Relaxed structures: InGaAl2Sb4

A uniaxial stress strained InGaAl2Sb4 along [001]. Positive strain is tensile. Indices refer to the conventional cell of the ordered crystal (Pm). On the hexagonal axes of the simpler crystal in which Ga and In aren't told apart, [001] is of the type <10-10>. The atoms and the rest of the lattice relaxed, so that the only stress is the imposed one.

InGaAl2Sb4 (Pm), -0.5% uniaxial strain along [001], relaxed in PBEsol (VASP):
{"group": "Pm", "cell": {"a": 7.609, "b": 4.424, "c": 7.633, "beta": 109.26}, "sites": [["Al", "1a", 0.9993, 0, 0.999], ["Al", "1b", 0.5005, 0.5, 0.9994], ["Ga", "1a", 0.5009, 0, 0.5004], ["In", "1b", 0, 0.5, 0.5013], ["Sb", "1a", 0.134, 0, 0.3672], ["Sb", "1a", 0.6239, 0, 0.8734], ["Sb", "1b", 0.1289, 0.5, 0.8876], ["Sb", "1b", 0.6124, 0.5, 0.3717]]}

InGaAl2Sb4 (Pm), -1% uniaxial strain along [001], relaxed in PBEsol (VASP):
{"group": "Pm", "cell": {"a": 7.571, "b": 4.432, "c": 7.631, "beta": 109.04}, "sites": [["Al", "1a", 0.9995, 0, 0.9991], ["Al", "1b", 0.5009, 0.5, 0.9996], ["Ga", "1a", 0.5012, 0, 0.5004], ["In", "1b", 0.0005, 0.5, 0.5017], ["Sb", "1a", 0.1336, 0, 0.367], ["Sb", "1a", 0.6235, 0, 0.8731], ["Sb", "1b", 0.1286, 0.5, 0.8875], ["Sb", "1b", 0.6121, 0.5, 0.3715]]}

InGaAl2Sb4 (Pm), -1.5% uniaxial strain along [001], relaxed in PBEsol (VASP):
{"group": "Pm", "cell": {"a": 7.533, "b": 4.441, "c": 7.628, "beta": 108.83}, "sites": [["Al", "1a", 0.9997, 0, 0.9993], ["Al", "1b", 0.5014, 0.5, 0.9998], ["Ga", "1a", 0.5016, 0, 0.5004], ["In", "1b", 0.001, 0.5, 0.5021], ["Sb", "1a", 0.1332, 0, 0.3669], ["Sb", "1a", 0.623, 0, 0.8727], ["Sb", "1b", 0.1283, 0.5, 0.8875], ["Sb", "1b", 0.6118, 0.5, 0.3713]]}

InGaAl2Sb4 (Pm), -1.5% uniaxial strain along [001], other dimensions held, relaxed in PBEsol (VASP):
{"group": "Pm", "cell": {"a": 7.533, "b": 4.416, "c": 7.623, "beta": 109.19}, "sites": [["Al", "1a", 0.9995, 0, 0.9992], ["Al", "1b", 0.5014, 0.5, 0.9998], ["Ga", "1a", 0.5016, 0, 0.5005], ["In", "1b", 0.001, 0.5, 0.5022], ["Sb", "1a", 0.1333, 0, 0.3668], ["Sb", "1a", 0.623, 0, 0.8726], ["Sb", "1b", 0.1284, 0.5, 0.8876], ["Sb", "1b", 0.6118, 0.5, 0.3713]]}
